Relaxed structures: BiSbSe2

One point defect at a time was put into BiSbSe2: Se vacancy (site 4 of 6); Se-on-Bi antisite (site 2 of 3). The perfect cell has 36 atoms. Its lattice was held, and the atoms relaxed.

BiSbSe2 (P3m1), relaxed in PBE+D3(BJ) (VASP):
{"group": "P3m1", "cell": {"a": 4.16, "c": 22.41}, "sites": [["Bi", "1a", 0, 0, 0.1216], ["Bi", "1a", 0, 0, 0.8741], ["Bi", "1b", "1/3", "2/3", 0.2917], ["Sb", "1b", "1/3", "2/3", 0.5394], ["Sb", "1c", "2/3", "1/3", 0.4676], ["Sb", "1c", "2/3", "1/3", 0.7091], ["Se", "1a", 0, 0, 0.3626], ["Se", "1a", 0, 0, 0.6419], ["Se", "1b", "1/3", "2/3", 0.0516], ["Se", "1b", "1/3", "2/3", 0.7887], ["Se", "1c", "2/3", "1/3", 0.2073], ["Se", "1c", "2/3", "1/3", 0.9442]]}

A neutral Se vacancy (site 4 of 6) in BiSbSe2 (P3m1), 36-atom cell, relaxed in PBE+D3(BJ) (VASP):
{"group": "P31m", "cell": {"a": 7.206, "c": 22.41}, "sites": [["Bi", "1a", 0, 0, 0.1274], ["Bi", "1a", 0, 0, 0.8732], ["Bi", "2b", "1/3", "2/3", 0.1244], ["Bi", "2b", "1/3", "2/3", 0.8733], ["Bi", "3c", 0, 0.6943, 0.2962], ["Sb", "3c", 0, 0.3297, 0.4629], ["Sb", "3c", 0, 0.3334, 0.7076], ["Sb", "3c", 0, 0.6632, 0.535], ["Se", "1a", 0, 0, 0.641], ["Se", "2b", "1/3", "2/3", 0.3608], ["Se", "2b", "1/3", "2/3", 0.6398], ["Se", "3c", 0, 0.3336, 0.9432], ["Se", "3c", 0, 0.3392, 0.2117], ["Se", "3c", 0, 0.6665, 0.0556], ["Se", "3c", 0, 0.6671, 0.7874]]}

A neutral Se-on-Bi antisite (site 2 of 3) in BiSbSe2 (P3m1), 36-atom cell, spin-polarized, relaxed in PBE+D3(BJ) (VASP):
36
Lattice="0 7.2062 0 -6.2407 3.6031 0 0 0 22.4098" pbc="T T T"
Se -0.07 2.475 1.103
Se -2.181 6.025 1.103
Se -4.224 9.642 1.145
Bi -2.15 3.645 2.703
Bi -4.234 7.241 2.703
Bi -0.069 7.243 2.672
Se -4.24 4.83 4.617
Se -0.065 4.856 4.617
Se -2.141 8.44 4.631
Bi -0.063 2.432 6.52
Bi -2.14 6.04 6.52
Bi -4.215 9.637 6.521
Se -2.137 3.635 8.118
Se -4.218 7.235 8.118
Se -0.056 7.236 8.109
Sb -4.157 4.801 10.524
Sb -6.239 8.401 10.524
Sb -2.078 8.403 10.491
Sb -0.008 2.389 12.125
Sb -2.075 6.015 12.125
Sb -4.141 9.594 12.126
Se -2.039 3.596 14.449
Se -4.136 7.17 14.449
Se -6.12 10.737 14.439
Sb -4.1 4.801 15.953
Sb -6.21 8.352 15.953
Sb -2.016 8.367 16
Se -4.001 9.514 17.679
Se -6.222 5.914 17.751
Se -1.994 6.03 17.751
Bi -2.055 3.517 19.564
Bi -4.075 7.223 19.564
Se -6.059 10.702 19.705
Se -4.348 4.656 21.049
Se -6.208 8.639 21.049
Se -2.221 8.486 21.229
